Crystal record: TaIrRhAl (I-4m2)

The starting structure is a calculated one from the Alexandria database (agm005187147).

How was it computed?
We optimised the atoms and lattice with plane-wave r2SCAN in our DFT code, keeping the symmetry. For comparison we relaxed it with the hybrid HSE06 (our DFT code).

Computing times, on virtual CPUs of a shared AMD EPYC server
Method | k-points | One run
r2SCAN (our DFT code) | 12×12×12 | 80 s on 1 CPU
r2SCAN (VASP) | 12×12×12 | not given
r2SCAN+SOC (our DFT code) | 12×12×12 | 2.8 min on 1 CPU
HSE06 (our DFT code) | 10×10×10 | 62 s on 6 CPUs
PBEsol+DMFT (w2dynamics) | 16×16×16 | not given
One run is the wall time to compute the 4-atom cell from scratch, at fixed geometry with those k-points, plus any analysis of its bands, orbitals and charges, which differs between methods. DMFT's k-points and times are for primitive cells, which can have fewer atoms, and one run covers its bands and all the iterations of its loop.

The plasma energy is the unscreened one, from the bands' slopes on the Fermi surface, which was sampled on a fine grid of its own, and not on the k-mesh. It is not the plasmon's energy, which is shifted by transitions between bands. Among metals that have been measured, Drude fits to optical data mostly come within 10% of such values for simple and noble metals. They are up to about 40% lower for transition metals and their compounds, and lower still for strongly correlated ones. The mean over directions is a root mean square, and can be far from the value in any one direction: here the values in the basal plane and along c differ by a factor of up to 2.0. Spin-orbit coupling can matter with Ir and Ta: in tests on metals with 5d elements, it lowered the plasma energy by 5% typically and 17% at most. The product ρλ of resistivity and mean free path follows from the Fermi surface alone, which was sampled on a fine grid of its own, and not on the k-mesh. It assumes one mean free path λ for all electrons, and gives neither ρ nor λ by itself. The smaller it is, the less resistivity a thin film's or wire's surfaces add. As a guide to real films it is rough: among metals that have been measured, fits to resistivity against thickness match it for some, and are larger for most, at times tenfold. The mean over directions is a harmonic one, and can be far from the value in any one direction: here the values in the basal plane and along c differ by a factor of up to 3.2. Spin-orbit coupling can matter with Ir and Ta: in tests on W and Pt, it raised ρλ by 10 to 25%. HSE06 tends to make a metal's bands too wide and its moments too large, so a GGA is often nearer to measurement.

Where are the atoms?
data_TaIrRhAl
_symmetry_space_group_name_H-M 'I-4m2'
_symmetry_Int_Tables_number 119
_cell_length_a 4.053
_cell_length_b 4.053
_cell_length_c 7.232
_cell_angle_alpha 90
_cell_angle_beta 90
_cell_angle_gamma 90
loop_
_atom_site_label
_atom_site_fract_x
_atom_site_fract_y
_atom_site_fract_z
Al1 0 0 0.5
Rh1 0.5 0 0.25
Ta1 0 0 0
Ir1 0 0.5 0.25

What does the calculation predict?
Property | r2SCAN | HSE06
Formation energy (eV/atom) | −0.843 | −1.001
Volume per atom (Å³) | 14.85 | 14.73
Drude plasma energy (mean over directions), in eV | 3.03 | n/a
Resistivity times mean free path, ρλ (mean over directions), in 10⁻¹⁶ Ω m² | 30.6 | n/a

It has no band gap in r2SCAN, and the states at the Fermi level are mainly Ta d and Rh d. It has none in HSE06 either. Dynamical mean-field theory (PBEsol+DMFT in w2dynamics; U = 4.5 eV and J = 0.67 eV on Rh d) describes the paramagnet at 600 K. Such results depend on U and J. The paramagnet is a Fermi liquid. It has a mass enhancement of 1.0 and no large unscreened d moment.

What is known of its stability?
At 0 K, PBEsol in our DFT code finds no imaginary vibration in a supercell of 500 atoms.